Relaxed structures from a DFT study of W on Ge's site in GeO2 (P3121)

They can include metastable forms and reference structures, such as a clean host or a free molecule. Learned potentials proposed many of the starting structures, and made any amorphous part.

A periodic cell (Ge23O48W, charge +2), relaxed in r2SCAN:
72
Lattice="-4.9875 -8.6387 0 -9.9751 0 0 0 0 -11.3487" pbc="T T T"
Ge -8.598 -6.254 -11.342
O -9.231 -4.671 -10.889
O -1.734 -0.328 -10.86
O -4.243 -4.622 -10.839
O -6.707 -0.536 -10.799
O -13.755 -7.313 -10.112
O -8.808 -7.303 -9.932
O -6.299 -3.023 -9.939
O -11.254 -2.921 -9.935
Ge -7.757 -8.637 -9.459
Ge -10.246 -4.286 -9.511
W -7.762 -0.005 -9.46
Ge -5.261 -4.35 -9.402
O -6.264 -5.719 -8.98
O -11.288 -5.609 -8.972
O -3.814 -1.337 -8.986
O -8.775 -1.325 -8.801
O -6.726 -8.31 -8.056
O -11.691 -8.104 -8.126
O -9.221 -4.015 -8.079
O -4.244 -3.966 -8.025
Ge -3.608 -2.385 -7.574
Ge -6.102 -6.748 -7.545
Ge -10.999 -6.513 -7.497
Ge -8.632 -2.54 -7.377
O -4.392 -6.959 -7.124
O -6.92 -2.596 -7.061
O -1.937 -2.632 -7.078
O -9.369 -6.911 -7.046
O -4.428 -1.668 -6.182
O -11.915 -5.984 -6.12
O -6.882 -6.008 -6.146
O -9.467 -1.7 -6.105
Ge -3.63 -6.253 -5.677
Ge -8.547 -6.221 -5.62
Ge -6.074 -1.927 -5.632
Ge -1.189 -1.924 -5.645
O -4.262 -4.687 -5.196
O -9.225 -4.644 -5.206
O -6.762 -0.366 -5.199
O -1.783 -0.335 -5.199
O -13.796 -7.314 -4.286
O -8.801 -7.276 -4.234
O -11.328 -2.988 -4.25
O -6.287 -2.991 -4.25
Ge -7.775 -8.636 -3.784
Ge -10.245 -4.296 -3.787
Ge -5.257 -4.34 -3.779
Ge -7.762 0.001 -3.783
O -6.334 -5.651 -3.315
O -11.274 -5.647 -3.318
O -3.808 -1.362 -3.337
O -8.803 -1.327 -3.278
O -11.751 -8.269 -2.367
O -6.773 -8.301 -2.369
O -9.251 -3.952 -2.37
O -4.235 -3.991 -2.363
Ge -3.554 -2.416 -1.951
Ge -11.062 -6.709 -1.934
Ge -6.175 -6.714 -1.919
Ge -8.615 -2.388 -1.887
O -4.478 -6.941 -1.456
O -9.416 -6.97 -1.385
O -6.926 -2.667 -1.444
O -1.891 -2.632 -1.42
O -11.907 -6.039 -0.504
O -6.926 -6.008 -0.486
O -4.381 -1.724 -0.528
O -9.378 -1.683 -0.44
Ge -3.644 -6.096 -0.188
Ge -6.008 -2.127 -0.072
Ge -1.113 -1.892 -0.021

A periodic cell (Ge23O48W, atomic moments summing to 1.9 μB), relaxed in r2SCAN:
72
Lattice="-4.9875 -8.6387 0 -9.9751 0 0 0 0 -11.3487" pbc="T T T"
Ge -11.076 -1.985 -11.314
O -6.744 -0.302 -11.028
O -4.296 -4.579 -10.939
O -9.226 -4.7 -10.828
O -1.71 -0.403 -10.846
O -13.895 -7.23 -10.056
O -6.281 -2.871 -9.962
O -8.755 -7.314 -9.947
O -11.307 -3.069 -9.936
Ge -7.7 -8.631 -9.454
Ge -5.268 -4.243 -9.499
Ge -10.261 -4.392 -9.43
W -7.792 -0.028 -9.432
O -11.271 -5.763 -8.963
O -6.307 -5.569 -8.983
O -3.768 -1.307 -8.962
O -8.969 -1.419 -8.829
O -6.69 -8.225 -8.067
O -4.237 -3.932 -8.098
O -9.293 -4.079 -7.98
O -11.661 -8.336 -7.904
Ge -6.07 -6.646 -7.602
Ge -3.609 -2.378 -7.571
Ge -11.043 -6.743 -7.499
Ge -8.67 -2.506 -7.48
O -4.389 -6.909 -7.13
O -6.961 -2.663 -7.069
O -1.943 -2.62 -7.057
O -9.357 -6.931 -7.042
O -6.866 -5.993 -6.163
O -4.453 -1.702 -6.177
O -11.883 -5.979 -6.141
O -9.422 -1.795 -6.046
Ge -13.564 -6.244 -5.694
Ge -8.534 -6.222 -5.652
Ge -6.127 -1.936 -5.691
Ge -1.145 -1.956 -5.629
O -9.18 -4.662 -5.15
O -4.248 -4.685 -5.215
O -6.75 -0.376 -5.173
O -1.751 -0.37 -5.179
O -13.79 -7.318 -4.31
O -8.756 -7.279 -4.255
O -6.294 -2.984 -4.278
O -11.326 -3.03 -4.244
Ge -7.742 -8.631 -3.777
Ge -10.235 -4.328 -3.771
Ge -5.249 -4.316 -3.806
Ge -7.766 -0.001 -3.781
O -11.255 -5.683 -3.315
O -6.317 -5.627 -3.322
O -8.811 -1.317 -3.253
O -3.777 -1.34 -3.309
O -11.731 -8.27 -2.392
O -6.728 -8.27 -2.379
O -9.251 -3.952 -2.352
O -4.21 -3.961 -2.421
Ge -11.102 -6.708 -1.884
Ge -6.113 -6.687 -1.925
Ge -8.591 -2.394 -1.871
Ge -3.567 -2.404 -1.914
O -4.42 -6.863 -1.498
O -9.432 -6.953 -1.387
O -6.907 -2.658 -1.432
O -1.901 -2.639 -1.4
O -6.926 -6.012 -0.509
O -11.932 -5.948 -0.523
O -4.389 -1.688 -0.528
O -9.393 -1.735 -0.435
Ge -3.65 -6.154 -0.07
Ge -6.076 -1.88 -0.076
Ge -8.592 -6.256 0

A periodic cell (Ge23O48W, charge +1, atomic moments summing to 1 μB), relaxed in r2SCAN:
72
Lattice="-4.9875 -8.6387 0 -9.9751 0 0 0 0 -11.3487" pbc="T T T"
Ge -8.599 -6.253 -11.338
O -9.23 -4.677 -10.866
O -4.274 -4.632 -10.872
O -6.664 -0.399 -10.862
O -1.721 -0.345 -10.854
O -13.812 -7.248 -9.983
O -8.786 -7.305 -9.929
O -11.283 -2.969 -9.95
O -6.294 -2.969 -9.938
Ge -7.732 -8.634 -9.453
Ge -10.256 -4.312 -9.483
Ge -5.27 -4.319 -9.439
W -7.753 -0.009 -9.421
O -11.28 -5.655 -8.969
O -6.289 -5.668 -8.964
O -3.795 -1.328 -8.98
O -8.864 -1.392 -8.909
O -6.707 -8.286 -8.053
O -11.602 -8.218 -8.048
O -9.26 -4.017 -8.042
O -4.253 -3.956 -8.048
Ge -6.082 -6.718 -7.554
Ge -3.615 -2.384 -7.574
Ge -10.988 -6.607 -7.515
Ge -8.665 -2.478 -7.464
O -4.383 -6.96 -7.113
O -6.956 -2.586 -7.085
O -1.946 -2.629 -7.07
O -9.332 -6.898 -7.048
O -4.448 -1.679 -6.186
O -11.885 -6.002 -6.135
O -6.856 -6.009 -6.132
O -9.461 -1.702 -6.112
Ge -13.572 -6.254 -5.684
Ge -6.107 -1.93 -5.665
Ge -8.528 -6.214 -5.622
Ge -1.173 -1.931 -5.644
O -4.243 -4.69 -5.205
O -9.201 -4.649 -5.171
O -6.755 -0.366 -5.188
O -1.78 -0.348 -5.188
O -13.781 -7.307 -4.285
O -11.314 -2.999 -4.252
O -6.293 -3.001 -4.279
O -8.786 -7.277 -4.238
Ge -12.744 -8.636 -3.778
Ge -10.235 -4.305 -3.769
Ge -5.249 -4.335 -3.797
Ge -2.783 0.001 -3.777
O -11.27 -5.647 -3.295
O -6.32 -5.646 -3.309
O -3.802 -1.36 -3.325
O -8.792 -1.329 -3.277
O -11.741 -8.269 -2.37
O -6.765 -8.29 -2.368
O -4.228 -3.983 -2.39
O -9.237 -3.948 -2.356
Ge -11.091 -6.704 -1.896
Ge -6.149 -6.709 -1.912
Ge -8.591 -2.384 -1.878
Ge -3.564 -2.417 -1.932
O -9.431 -6.958 -1.378
O -4.464 -6.944 -1.442
O -6.905 -2.634 -1.422
O -1.891 -2.627 -1.424
O -11.937 -6.028 -0.487
O -6.928 -6.014 -0.488
O -9.385 -1.687 -0.452
O -4.368 -1.717 -0.515
Ge -3.664 -6.175 -0.086
Ge -6.027 -2 -0.042
Ge -1.107 -1.915 -0.011

A periodic cell (Ge23O48W, atomic moments summing to 1.9 μB), relaxed in r2SCAN:
72
Lattice="-4.9875 -8.6387 0 -9.9751 0 0 0 0 -11.3487" pbc="T T T"
Ge -8.616 -6.26 -11.345
Ge -1.147 -1.982 -11.329
O -6.756 -0.304 -10.953
O -4.322 -4.564 -10.942
O -1.758 -0.402 -10.855
O -9.251 -4.697 -10.845
O -13.98 -7.222 -10.084
O -8.768 -7.299 -9.927
O -11.334 -3.057 -9.939
O -6.327 -2.894 -9.949
Ge -5.295 -4.249 -9.497
W -12.81 -8.572 -9.396
Ge -7.725 -8.63 -9.447
Ge -10.279 -4.377 -9.444
O -11.27 -5.755 -8.956
O -6.328 -5.58 -8.976
O -3.795 -1.305 -8.952
O -8.946 -1.382 -8.842
O -6.688 -8.242 -8.073
O -4.253 -3.941 -8.103
O -9.295 -4.049 -8.009
O -11.631 -8.312 -7.9
Ge -6.061 -6.666 -7.608
Ge -3.62 -2.389 -7.572
Ge -11.001 -6.725 -7.489
Ge -8.668 -2.484 -7.499
O -4.364 -6.923 -7.168
O -6.968 -2.666 -7.067
O -1.952 -2.639 -7.071
O -9.314 -6.908 -7.047
O -4.457 -1.718 -6.17
O -11.868 -5.988 -6.133
O -6.827 -6.02 -6.147
O -9.436 -1.789 -6.068
Ge -13.555 -6.263 -5.713
Ge -6.132 -1.949 -5.684
Ge -8.499 -6.229 -5.635
Ge -1.154 -1.978 -5.64
O -4.244 -4.708 -5.221
O -6.744 -0.389 -5.156
O -1.773 -0.399 -5.18
O -9.162 -4.672 -5.146
O -13.805 -7.342 -4.338
O -8.755 -7.295 -4.251
O -11.327 -3.057 -4.26
O -6.304 -3.014 -4.287
Ge -10.235 -4.35 -3.776
Ge -5.262 -4.349 -3.822
Ge -7.784 -0.016 -3.78
Ge -2.773 -0.026 -3.776
O -11.258 -5.703 -3.318
O -6.351 -5.65 -3.347
O -3.815 -1.359 -3.31
O -8.834 -1.334 -3.268
O -11.781 -8.274 -2.369
O -6.753 -8.295 -2.374
O -9.262 -3.968 -2.352
O -4.25 -3.984 -2.418
Ge -11.129 -6.716 -1.877
Ge -6.153 -6.7 -1.94
Ge -8.625 -2.399 -1.873
Ge -3.625 -2.42 -1.907
O -4.453 -6.848 -1.524
O -9.465 -6.977 -1.368
O -1.956 -2.656 -1.399
O -6.942 -2.628 -1.418
O -11.967 -5.955 -0.518
O -6.953 -6.019 -0.52
O -9.443 -1.734 -0.453
O -4.436 -1.692 -0.52
Ge -3.696 -6.137 -0.094
Ge -6.118 -1.88 -0.044

A periodic cell (Ge53O108W, charge +2), relaxed in r2SCAN:
162
Lattice="7.4813 -4.3193 -11.3487 0 8.6387 -11.3487 7.4813 4.3193 11.3487" pbc="T T T"
O 8.004 2.604 -17.462
Ge 6.305 2.386 -16.991
O 5.72 3.972 -16.53
O 6.155 1.329 -15.592
O 8.665 5.646 -15.645
O 3.691 5.676 -15.603
Ge 7.212 0 -15.131
Ge 4.715 4.333 -15.118
Ge 9.722 4.327 -15.142
O 8.677 2.995 -14.66
O 6.2 7.314 -14.659
O 11.172 7.284 -14.657
O 8.229 0.36 -13.725
O 5.75 4.688 -13.726
O 10.748 4.677 -13.749
Ge 8.855 1.945 -13.252
Ge 6.446 6.242 -13.286
Ge 11.373 6.245 -13.244
O 5.548 1.697 -12.756
O 3.051 5.969 -12.782
O 8.104 6.012 -12.769
O 8.036 2.641 -11.85
O 5.602 6.919 -11.864
O 10.572 6.948 -11.834
Ge 8.827 -1.763 -11.518
Ge 6.364 2.404 -11.363
Ge 11.349 2.417 -11.375
Ge 3.979 6.502 -11.411
Ge 8.895 6.716 -11.348
O 5.719 3.967 -10.858
O 10.72 3.98 -10.876
O 8.235 8.276 -10.869
O 8.233 -0.284 -10.847
O 3.268 8.1 -10.791
O 13.272 8.28 -10.837
O 8.693 -2.993 -10.1
O 11.158 1.354 -9.973
O 6.161 1.366 -9.941
O 3.703 5.614 -9.93
O 8.676 5.664 -9.947
O 13.708 5.667 -9.916
Ge 9.713 4.325 -9.464
W 2.215 8.639 -9.458
Ge 7.238 8.64 -9.457
Ge 12.221 8.639 -9.456
Ge 7.2 0.051 -9.431
Ge 4.748 4.268 -9.415
O 6.226 -1.345 -8.995
O 8.672 2.993 -8.975
O 6.173 7.321 -8.965
O 11.185 7.305 -8.974
O 3.676 2.968 -8.939
O 1.212 7.314 -8.812
O 8.245 0.376 -8.056
O 10.731 4.678 -8.064
O 13.273 8.999 -8.077
O 3.271 9.177 -8.128
O 5.746 4.684 -8.028
O 8.236 9.002 -8.046
Ge 6.373 -2.38 -7.569
Ge 8.872 1.951 -7.562
Ge 11.355 6.245 -7.571
Ge 6.393 6.256 -7.569
Ge 3.868 1.904 -7.538
Ge 1.345 6.083 -7.394
O 8.079 -2.62 -7.129
O 5.55 1.686 -7.07
O 10.543 1.693 -7.077
O 8.062 6.023 -7.079
O 13.033 6.013 -7.076
O 3.06 6.058 -7.081
O 5.571 -1.692 -6.161
O 3.044 2.626 -6.153
O 8.045 2.633 -6.16
O 13.03 2.623 -6.156
O 10.552 6.945 -6.163
O 5.556 6.967 -6.181
O 10.531 -1.652 -6.13
Ge 3.891 -1.925 -5.669
Ge 8.84 -1.921 -5.683
Ge 1.374 2.375 -5.66
Ge 6.372 2.397 -5.675
Ge 11.353 2.393 -5.671
Ge 8.879 6.71 -5.668
Ge 3.906 6.716 -5.65
O 3.264 -0.357 -5.166
O 8.208 -0.354 -5.215
O 0.746 3.96 -5.189
O 5.729 3.964 -5.194
O 10.722 3.96 -5.187
O 3.225 8.281 -5.223
O 8.244 8.276 -5.174
O 1.196 1.326 -4.252
O 6.174 1.348 -4.264
O 11.16 1.321 -4.278
O 3.679 5.647 -4.271
O 8.675 5.656 -4.267
O 6.2 9.965 -4.254
Ge 2.24 -0.007 -3.771
Ge 7.227 0.023 -3.791
Ge 12.196 -0.012 -3.795
Ge 4.734 4.32 -3.783
Ge 9.712 4.32 -3.782
Ge 7.228 8.617 -3.773
O 3.679 2.994 -3.293
O 8.674 2.985 -3.296
O 13.636 2.992 -3.32
O 6.173 7.292 -3.299
O 11.16 7.32 -3.285
O 8.665 11.633 -3.266
O 13.203 0.348 -2.385
O 8.246 0.363 -2.391
O 5.731 4.676 -2.373
O 10.724 4.679 -2.379
O 8.21 8.994 -2.35
O 3.227 0.359 -2.344
Ge 3.906 1.925 -1.915
Ge 8.878 1.93 -1.896
Ge 13.786 1.934 -1.921
Ge 6.372 6.243 -1.889
Ge 11.353 6.246 -1.893
Ge 8.842 10.56 -1.88
O 0.522 1.715 -1.449
O 5.555 1.673 -1.383
O 10.551 1.694 -1.401
O 3.044 6.013 -1.411
O 8.045 6.006 -1.403
O 5.572 10.332 -1.402
O 3.06 2.582 -0.483
O 8.061 2.617 -0.485
O 13.033 2.626 -0.487
O 10.543 6.946 -0.486
O 5.55 6.953 -0.494
O 8.08 11.258 -0.433
Ge 6.392 2.384 0.005
Ge 11.354 2.395 0.007
Ge 8.872 6.689 -0.001
Ge 6.374 11.02 0.005
O 5.743 3.956 0.462
O 10.729 3.961 0.498
O 8.244 8.263 0.491
O 6.172 1.32 1.401
O 11.185 1.335 1.411
O 8.673 5.648 1.412
Ge 9.713 4.315 1.9
Ge 4.747 4.373 1.851
Ge 7.2 8.589 1.867
O 3.701 3.03 2.368
O 8.675 2.977 2.384
O 6.16 7.275 2.378
O 5.722 4.673 3.292
O 10.723 4.66 3.31
O 8.235 8.923 3.281
Ge 8.895 1.924 3.784
Ge 3.978 2.137 3.846
Ge 6.364 6.236 3.799
O 5.6 1.719 4.3
O 10.571 1.691 4.271
O 8.036 5.997 4.287
O 8.104 2.626 5.205
Ge 6.444 2.397 5.721
O 5.748 3.951 6.16

A periodic cell (Ge53O108W, atomic moments summing to 1.9 μB), relaxed in r2SCAN:
162
Lattice="7.4813 -4.3193 -11.3487 0 8.6387 -11.3487 7.4813 4.3193 11.3487" pbc="T T T"
O 8.023 2.522 -17.398
Ge 6.323 2.366 -16.978
O 5.712 3.95 -16.529
O 6.109 1.31 -15.582
O 8.657 5.644 -15.634
O 3.682 5.661 -15.623
Ge 7.182 -0.009 -15.124
Ge 4.71 4.326 -15.123
Ge 9.697 4.316 -15.12
O 6.196 7.293 -14.674
O 8.643 3 -14.619
O 11.163 7.287 -14.635
O 8.194 0.367 -13.726
O 5.746 4.677 -13.737
O 10.719 4.674 -13.723
Ge 6.409 6.239 -13.274
Ge 8.824 1.934 -13.223
Ge 11.365 6.234 -13.231
O 3.068 5.978 -12.781
O 8.076 6.004 -12.766
O 5.523 1.707 -12.739
O 5.597 6.941 -11.873
O 8.007 2.65 -11.829
O 10.552 6.931 -11.826
Ge 8.811 -1.851 -11.417
Ge 3.914 6.725 -11.423
Ge 8.873 6.703 -11.351
Ge 11.329 2.349 -11.332
Ge 6.333 2.416 -11.34
O 3.246 8.303 -11.004
O 8.182 -0.284 -10.903
O 5.692 3.987 -10.869
O 8.242 8.271 -10.861
O 10.718 3.926 -10.846
O 13.23 8.245 -10.846
O 8.553 -2.952 -10.056
O 3.693 5.739 -9.96
O 11.126 1.278 -9.938
O 6.136 1.368 -9.93
O 8.672 5.649 -9.948
O 13.632 5.61 -9.929
Ge 7.188 0.032 -9.474
Ge 9.705 4.313 -9.454
Ge 4.691 4.369 -9.465
Ge 7.236 8.638 -9.455
Ge 12.217 8.633 -9.452
W 2.195 8.597 -9.433
O 6.158 -1.307 -8.977
O 3.641 3.042 -8.973
O 8.655 2.99 -8.966
O 6.182 7.317 -8.967
O 11.171 7.308 -8.957
O 1.007 7.247 -8.814
O 8.207 0.368 -8.07
O 5.707 4.702 -8.061
O 10.712 4.68 -8.05
O 13.232 9.018 -8.058
O 8.243 9.002 -8.049
O 3.299 8.967 -7.925
Ge 6.378 -2.367 -7.581
Ge 8.841 1.93 -7.567
Ge 3.847 1.969 -7.581
Ge 11.346 6.246 -7.559
Ge 6.352 6.261 -7.562
Ge 1.303 6.13 -7.473
O 8.063 -2.606 -7.105
O 5.519 1.722 -7.087
O 10.512 1.684 -7.073
O 3.014 5.984 -7.064
O 8.024 6.016 -7.07
O 13.016 6.006 -7.057
O 5.564 -1.692 -6.165
O 3.012 2.64 -6.177
O 8.023 2.628 -6.166
O 13.005 2.602 -6.164
O 5.518 6.95 -6.167
O 10.522 6.939 -6.158
O 10.552 -1.67 -6.127
Ge 3.887 -1.926 -5.679
Ge 8.868 -1.929 -5.677
Ge 1.343 2.374 -5.683
Ge 6.347 2.398 -5.681
Ge 11.333 2.373 -5.669
Ge 3.846 6.701 -5.675
Ge 8.849 6.704 -5.668
O 3.239 -0.366 -5.189
O 8.231 -0.359 -5.203
O 0.71 3.939 -5.178
O 10.708 3.945 -5.183
O 5.718 3.965 -5.19
O 3.222 8.268 -5.174
O 8.217 8.271 -5.172
O 1.168 1.31 -4.286
O 6.169 1.331 -4.284
O 11.143 1.311 -4.27
O 8.66 5.647 -4.266
O 3.664 5.652 -4.264
O 6.196 9.979 -4.237
Ge 2.221 -0.008 -3.789
Ge 7.219 0.005 -3.802
Ge 12.192 -0.014 -3.78
Ge 4.704 4.316 -3.787
Ge 9.701 4.315 -3.78
Ge 7.217 8.628 -3.76
O 3.671 2.975 -3.313
O 8.661 2.983 -3.292
O 13.603 2.985 -3.311
O 6.166 7.301 -3.281
O 11.144 7.319 -3.285
O 8.658 11.626 -3.272
O 3.237 0.36 -2.394
O 8.22 0.359 -2.39
O 13.193 0.351 -2.372
O 5.715 4.669 -2.381
O 10.707 4.685 -2.377
O 8.23 8.988 -2.359
Ge 3.852 1.932 -1.897
Ge 8.85 1.925 -1.891
Ge 13.814 1.93 -1.913
Ge 6.345 6.235 -1.884
Ge 11.334 6.254 -1.888
Ge 8.865 10.558 -1.88
O 0.544 1.749 -1.479
O 5.524 1.684 -1.399
O 10.522 1.687 -1.398
O 3.015 5.998 -1.388
O 8.02 6.003 -1.397
O 5.558 10.314 -1.39
O 8.026 2.615 -0.489
O 13.017 2.617 -0.493
O 3.024 2.668 -0.518
O 5.52 6.913 -0.477
O 10.509 6.944 -0.486
O 8.057 11.224 -0.448
Ge 6.352 2.375 -0.002
Ge 11.345 2.38 0.003
Ge 8.839 6.698 0.005
Ge 6.371 10.989 0.024
O 5.711 3.936 0.496
O 10.711 3.947 0.489
O 8.204 8.259 0.511
O 6.18 1.319 1.404
O 11.17 1.319 1.402
O 8.653 5.641 1.406
Ge 4.694 4.27 1.9
Ge 9.705 4.318 1.894
Ge 7.177 8.586 1.911
O 3.693 2.905 2.398
O 8.672 2.984 2.392
O 6.127 7.25 2.368
O 5.694 4.64 3.309
O 10.72 4.711 3.282
O 8.168 8.886 3.348
Ge 8.875 1.93 3.794
Ge 6.331 6.21 3.784
Ge 3.924 1.921 3.857
O 5.605 1.704 4.31
O 10.554 1.697 4.265
O 8.005 5.976 4.274
O 8.083 2.629 5.213
Ge 6.414 2.4 5.716
O 5.748 3.959 6.181

A periodic cell (Ge53O108W, charge +1, atomic moments summing to 0.9 μB), relaxed in r2SCAN:
162
Lattice="7.4813 -4.3193 -11.3487 0 8.6387 -11.3487 7.4813 4.3193 11.3487" pbc="T T T"
O 8 2.558 -17.397
Ge 6.295 2.38 -16.978
O 5.697 3.968 -16.531
O 6.11 1.327 -15.578
O 8.663 5.64 -15.64
O 3.691 5.689 -15.6
Ge 7.178 0.001 -15.13
Ge 4.711 4.342 -15.112
Ge 9.711 4.317 -15.128
O 6.221 7.298 -14.679
O 11.171 7.274 -14.662
O 8.657 3.001 -14.627
O 8.194 0.364 -13.727
O 5.76 4.688 -13.731
O 10.755 4.667 -13.748
Ge 6.456 6.241 -13.289
Ge 8.831 1.934 -13.232
Ge 11.385 6.234 -13.25
O 8.12 6.009 -12.78
O 3.081 6.056 -12.767
O 5.533 1.7 -12.743
O 5.645 6.942 -11.875
O 8.016 2.638 -11.83
O 10.585 6.931 -11.836
Ge 8.793 -1.833 -11.485
Ge 3.985 6.689 -11.407
Ge 8.906 6.71 -11.356
Ge 6.341 2.411 -11.345
Ge 11.334 2.362 -11.349
O 8.209 -0.315 -10.856
O 10.718 3.935 -10.861
O 5.695 3.979 -10.868
O 3.417 8.307 -10.851
O 8.267 8.277 -10.869
O 13.245 8.278 -10.849
O 8.592 -3.09 -10.204
O 11.131 1.291 -9.955
O 3.716 5.725 -9.951
O 8.683 5.657 -9.956
O 6.146 1.363 -9.932
O 13.681 5.666 -9.926
Ge 9.709 4.316 -9.463
W 2.257 8.639 -9.458
Ge 7.269 8.642 -9.457
Ge 12.215 8.641 -9.456
Ge 7.189 0.037 -9.446
Ge 4.712 4.346 -9.448
O 6.197 -1.34 -8.985
O 3.647 3.039 -8.957
O 8.658 2.994 -8.971
O 6.202 7.327 -8.971
O 11.173 7.311 -8.969
O 1.105 7.414 -8.704
O 8.224 0.373 -8.061
O 5.728 4.705 -8.052
O 10.724 4.679 -8.063
O 3.418 8.976 -8.066
O 13.248 9.003 -8.066
O 8.271 9.007 -8.048
Ge 6.378 -2.383 -7.57
Ge 8.854 1.942 -7.567
Ge 3.853 1.965 -7.565
Ge 11.347 6.247 -7.57
Ge 6.377 6.267 -7.568
Ge 1.31 6.153 -7.429
O 8.08 -2.618 -7.13
O 5.528 1.72 -7.082
O 10.526 1.694 -7.083
O 3.02 6.016 -7.071
O 8.044 6.024 -7.069
O 13.022 6.014 -7.069
O 5.585 -1.692 -6.155
O 8.034 2.633 -6.165
O 13.014 2.622 -6.171
O 3.021 2.655 -6.168
O 10.54 6.941 -6.162
O 5.53 6.962 -6.179
O 10.563 -1.733 -6.146
Ge 3.904 -1.91 -5.664
Ge 8.871 -1.944 -5.689
Ge 1.351 2.39 -5.68
Ge 6.359 2.399 -5.68
Ge 11.342 2.386 -5.677
Ge 3.87 6.701 -5.67
Ge 8.867 6.712 -5.666
O 8.252 -0.368 -5.22
O 3.271 -0.344 -5.168
O 0.708 3.959 -5.188
O 5.723 3.964 -5.188
O 10.716 3.953 -5.186
O 3.203 8.265 -5.212
O 8.242 8.28 -5.166
O 1.181 1.326 -4.282
O 6.186 1.329 -4.285
O 11.147 1.307 -4.291
O 3.671 5.651 -4.27
O 8.669 5.655 -4.266
O 6.222 9.986 -4.234
Ge 2.231 0.007 -3.784
Ge 7.246 0.007 -3.814
Ge 12.192 -0.02 -3.802
Ge 4.717 4.321 -3.783
Ge 9.708 4.321 -3.783
Ge 7.245 8.636 -3.753
O 3.672 2.99 -3.297
O 8.668 2.988 -3.297
O 13.592 2.995 -3.333
O 6.184 7.317 -3.279
O 11.145 7.338 -3.273
O 8.661 11.646 -3.271
O 3.211 0.375 -2.356
O 8.246 0.361 -2.402
O 13.18 0.352 -2.384
O 5.723 4.681 -2.379
O 10.72 4.688 -2.382
O 8.256 9.012 -2.349
Ge 3.872 1.94 -1.896
Ge 8.867 1.929 -1.899
Ge 13.777 1.94 -1.935
Ge 6.358 6.245 -1.886
Ge 11.342 6.256 -1.889
Ge 8.871 10.588 -1.875
O 0.519 1.758 -1.514
O 5.532 1.682 -1.385
O 10.54 1.699 -1.402
O 3.021 5.991 -1.397
O 8.032 6.008 -1.4
O 5.584 10.333 -1.408
O 3.022 2.626 -0.495
O 8.045 2.617 -0.494
O 13.023 2.626 -0.495
O 5.527 6.925 -0.483
O 10.526 6.946 -0.482
O 8.08 11.261 -0.433
Ge 6.377 2.379 0.003
Ge 11.348 2.394 0.006
Ge 8.853 6.7 -0.001
Ge 6.377 11.026 0.005
O 5.725 3.941 0.484
O 10.721 3.963 0.495
O 8.218 8.269 0.49
O 6.202 1.321 1.407
O 11.174 1.333 1.407
O 8.659 5.652 1.407
Ge 4.713 4.3 1.882
Ge 9.71 4.329 1.896
Ge 7.189 8.606 1.879
O 3.715 2.924 2.387
O 8.681 2.991 2.393
O 6.146 7.281 2.369
O 5.7 4.664 3.299
O 10.723 4.71 3.292
O 8.211 8.955 3.287
Ge 8.906 1.936 3.791
Ge 3.984 1.956 3.84
Ge 6.342 6.232 3.781
O 5.644 1.7 4.308
O 10.585 1.714 4.271
O 8.017 6.003 4.269
O 8.12 2.633 5.216
Ge 6.455 2.403 5.722
O 5.757 3.955 6.163

A periodic cell (Ge23O48W, charge +2), relaxed in HSE06:
72
Lattice="-4.9875 -8.6387 0 -9.9751 0 0 0 0 -11.3487" pbc="T T T"
Ge -8.61 -6.277 -11.343
O -9.231 -4.726 -10.855
O -4.233 -4.677 -10.814
O -6.706 -0.576 -10.767
O -1.731 -0.381 -10.83
O -13.723 -7.345 -10.131
O -8.765 -7.333 -9.962
O -6.257 -3.051 -9.975
O -11.21 -2.953 -9.965
Ge -10.219 -4.288 -9.505
W -7.748 0 -9.46
Ge -2.742 0.001 -9.458
Ge -5.232 -4.349 -9.408
O -6.22 -5.687 -8.951
O -3.772 -1.309 -8.956
O -11.246 -5.582 -8.938
O -8.737 -1.294 -8.783
O -11.691 -8.066 -8.157
O -6.722 -8.255 -8.084
O -9.214 -3.96 -8.103
O -4.244 -3.912 -8.059
Ge -3.62 -2.361 -7.572
Ge -6.113 -6.723 -7.546
Ge -11.017 -6.497 -7.491
Ge -8.642 -2.518 -7.383
O -4.437 -6.937 -7.091
O -9.418 -6.883 -7.018
O -6.962 -2.575 -7.031
O -1.983 -2.607 -7.049
O -11.961 -6.008 -6.15
O -6.928 -6.032 -6.175
O -4.475 -1.688 -6.211
O -9.506 -1.733 -6.134
Ge -3.643 -6.274 -5.672
Ge -8.56 -6.24 -5.622
Ge -6.085 -1.944 -5.633
Ge -1.198 -1.948 -5.644
O -9.222 -4.694 -5.172
O -4.263 -4.738 -5.168
O -6.757 -0.414 -5.168
O -1.778 -0.389 -5.169
O -13.753 -7.343 -4.313
O -8.755 -7.304 -4.266
O -11.286 -3.018 -4.28
O -6.242 -3.013 -4.279
Ge -7.747 -8.636 -3.785
Ge -10.224 -4.299 -3.785
Ge -5.234 -4.338 -3.781
Ge -7.738 0 -3.783
O -11.229 -5.626 -3.289
O -6.293 -5.62 -3.285
O -8.76 -1.299 -3.252
O -3.761 -1.334 -3.305
O -11.747 -8.223 -2.397
O -6.768 -8.246 -2.398
O -9.253 -3.901 -2.397
O -4.233 -3.941 -2.395
Ge -11.074 -6.692 -1.934
Ge -6.184 -6.689 -1.921
Ge -8.628 -2.367 -1.892
Ge -3.569 -2.395 -1.947
O -9.463 -6.95 -1.356
O -4.518 -6.908 -1.428
O -6.972 -2.641 -1.414
O -1.938 -2.606 -1.391
O -4.429 -1.751 -0.553
O -11.95 -6.06 -0.535
O -6.972 -6.033 -0.516
O -9.421 -1.704 -0.473
Ge -3.654 -6.12 -0.181
Ge -6.025 -2.144 -0.079
Ge -1.124 -1.915 -0.019
